Relaxed structures: MoAl2

In MoAl2, every Mo atom was replaced by Ti, Ta or W. Each began in the structure of MoAl2, and the atoms and the lattice relaxed within its symmetry.

MoAl2 (Cmmm), relaxed in r2SCAN (VASP):
{"group": "Cmmm", "cell": {"a": 4.093, "b": 12.043, "c": 3.653}, "sites": [["Al", "2b", 0, 0.5, 0], ["Al", "2d", 0, 0, 0.5], ["Al", "4j", 0, 0.3212, 0.5], ["Mo", "4i", 0, 0.1469, 0]]}

MoAl2 (Cmmm), relaxed in AM05 (VASP):
{"group": "Cmmm", "cell": {"a": 4.088, "b": 11.97, "c": 3.65}, "sites": [["Al", "2b", 0, 0.5, 0], ["Al", "2d", 0, 0, 0.5], ["Al", "4j", 0, 0.3217, 0.5], ["Mo", "4i", 0, 0.1478, 0]]}

MoAl2 (Cmmm), relaxed in RPBE (SIESTA):
{"group": "Cmmm", "cell": {"a": 4.119, "b": 12.161, "c": 3.694}, "sites": [["Al", "2b", 0, 0.5, 0], ["Al", "2d", 0, 0, 0.5], ["Al", "4j", 0, 0.3213, 0.5], ["Mo", "4i", 0, 0.1467, 0]]}

TiAl2 (Cmmm), relaxed in AM05 (VASP):
{"group": "Cmmm", "cell": {"a": 3.899, "b": 12.055, "c": 3.97}, "sites": [["Al", "2b", 0, 0.5, 0], ["Al", "2d", 0, 0, 0.5], ["Al", "4j", 0, 0.3274, 0.5], ["Ti", "4i", 0, 0.1564, 0]]}

TiAl2 (Cmmm), relaxed in RPBE (SIESTA):
{"group": "Cmmm", "cell": {"a": 3.952, "b": 12.212, "c": 4.026}, "sites": [["Al", "2b", 0, 0.5, 0], ["Al", "2d", 0, 0, 0.5], ["Al", "4j", 0, 0.3273, 0.5], ["Ti", "4i", 0, 0.1559, 0]]}

TaAl2 (Cmmm), relaxed in r2SCAN (VASP):
{"group": "Cmmm", "cell": {"a": 3.912, "b": 12.299, "c": 3.968}, "sites": [["Al", "2b", 0, 0.5, 0], ["Al", "2d", 0, 0, 0.5], ["Al", "4j", 0, 0.3259, 0.5], ["Ta", "4i", 0, 0.1539, 0]]}

TaAl2 (Cmmm), relaxed in PBE (GPAW):
{"group": "Cmmm", "cell": {"a": 3.937, "b": 12.377, "c": 4.001}, "sites": [["Al", "2b", 0, 0.5, 0], ["Al", "2d", 0, 0, 0.5], ["Al", "4j", 0, 0.3258, 0.5], ["Ta", "4i", 0, 0.1543, 0]]}

TaAl2 (Cmmm), relaxed in AM05 (VASP):
{"group": "Cmmm", "cell": {"a": 3.899, "b": 12.217, "c": 3.976}, "sites": [["Al", "2b", 0, 0.5, 0], ["Al", "2d", 0, 0, 0.5], ["Al", "4j", 0, 0.3269, 0.5], ["Ta", "4i", 0, 0.1557, 0]]}

TaAl2 (Cmmm), relaxed in RPBE (SIESTA):
{"group": "Cmmm", "cell": {"a": 3.947, "b": 12.403, "c": 4.011}, "sites": [["Al", "2b", 0, 0.5, 0], ["Al", "2d", 0, 0, 0.5], ["Al", "4j", 0, 0.326, 0.5], ["Ta", "4i", 0, 0.1544, 0]]}

WAl2 (Cmmm), relaxed in r2SCAN (VASP):
{"group": "Cmmm", "cell": {"a": 4.082, "b": 11.854, "c": 3.713}, "sites": [["Al", "2b", 0, 0.5, 0], ["Al", "2d", 0, 0, 0.5], ["Al", "4j", 0, 0.324, 0.5], ["W", "4i", 0, 0.1518, 0]]}

WAl2 (Cmmm), relaxed in PBE (GPAW):
{"group": "Cmmm", "cell": {"a": 4.119, "b": 11.906, "c": 3.748}, "sites": [["Al", "2b", 0, 0.5, 0], ["Al", "2d", 0, 0, 0.5], ["Al", "4j", 0, 0.3241, 0.5], ["W", "4i", 0, 0.152, 0]]}

WAl2 (Cmmm), relaxed in AM05 (VASP):
{"group": "Cmmm", "cell": {"a": 4.087, "b": 11.776, "c": 3.712}, "sites": [["Al", "2b", 0, 0.5, 0], ["Al", "2d", 0, 0, 0.5], ["Al", "4j", 0, 0.3247, 0.5], ["W", "4i", 0, 0.1529, 0]]}

WAl2 (Cmmm), relaxed in RPBE (SIESTA):
{"group": "Cmmm", "cell": {"a": 4.125, "b": 11.945, "c": 3.757}, "sites": [["Al", "2b", 0, 0.5, 0], ["Al", "2d", 0, 0, 0.5], ["Al", "4j", 0, 0.3242, 0.5], ["W", "4i", 0, 0.1519, 0]]}

TiAl2 (Cmmm), held on the lattice of MoAl2, relaxed in r2SCAN (VASP):
{"group": "Cmmm", "cell": {"a": 4.093, "b": 12.04, "c": 3.653}, "sites": [["Al", "2b", 0, 0.5, 0], ["Al", "2d", 0, 0, 0.5], ["Al", "4j", 0, 0.327, 0.5], ["Ti", "4i", 0, 0.1557, 0]]}

TiAl2 (Cmmm), held on the lattice of MoAl2, relaxed in PBE (GPAW):
{"group": "Cmmm", "cell": {"a": 4.118, "b": 12.103, "c": 3.687}, "sites": [["Al", "2b", 0, 0.5, 0], ["Al", "2d", 0, 0, 0.5], ["Al", "4j", 0, 0.3266, 0.5], ["Ti", "4i", 0, 0.1554, 0]]}

TiAl2 (Cmmm), held on the lattice of MoAl2, relaxed in AM05 (VASP):
{"group": "Cmmm", "cell": {"a": 4.087, "b": 11.972, "c": 3.649}, "sites": [["Al", "2b", 0, 0.5, 0], ["Al", "2d", 0, 0, 0.5], ["Al", "4j", 0, 0.3267, 0.5], ["Ti", "4i", 0, 0.1558, 0]]}

TiAl2 (Cmmm), held on the lattice of MoAl2, relaxed in RPBE (SIESTA):
{"group": "Cmmm", "cell": {"a": 4.12, "b": 12.162, "c": 3.694}, "sites": [["Al", "2b", 0, 0.5, 0], ["Al", "2d", 0, 0, 0.5], ["Al", "4j", 0, 0.327, 0.5], ["Ti", "4i", 0, 0.155, 0]]}
